Relaxed structures: Ti2Cd

In Ti2Cd, every Cd atom was replaced by Ag or In. Each began in the structure of Ti2Cd, and the atoms and the lattice relaxed within its symmetry.

Ti2Cd (I4/mmm), relaxed in PBEsol (VASP):
{"group": "I4/mmm", "cell": {"a": 2.822, "c": 13.249}, "sites": [["Cd", "2a", 0, 0, 0], ["Ti", "4e", 0, 0, 0.3234]]}

Ti2Cd (I4/mmm), relaxed in LDA (Quantum ESPRESSO):
{"group": "I4/mmm", "cell": {"a": 2.783, "c": 13.074}, "sites": [["Cd", "2a", 0, 0, 0], ["Ti", "4e", 0, 0, 0.3242]]}

Ti2In (I4/mmm), relaxed in PBEsol (VASP):
{"group": "I4/mmm", "cell": {"a": 2.887, "c": 13.0}, "sites": [["In", "2a", 0, 0, 0], ["Ti", "4e", 0, 0, 0.3252]]}

Ti2In (I4/mmm), relaxed in LDA (Quantum ESPRESSO):
{"group": "I4/mmm", "cell": {"a": 2.846, "c": 12.895}, "sites": [["In", "2a", 0, 0, 0], ["Ti", "4e", 0, 0, 0.3259]]}

Ti2Ag (I4/mmm), held on the lattice of Ti2Cd, relaxed in PBEsol (VASP):
{"group": "I4/mmm", "cell": {"a": 2.822, "c": 13.249}, "sites": [["Ag", "2a", 0, 0, 0], ["Ti", "4e", 0, 0, 0.3245]]}

Ti2Ag (I4/mmm), held on the lattice of Ti2Cd, relaxed in LDA (Quantum ESPRESSO):
{"group": "I4/mmm", "cell": {"a": 2.783, "c": 13.074}, "sites": [["Ag", "2a", 0, 0, 0], ["Ti", "4e", 0, 0, 0.3255]]}
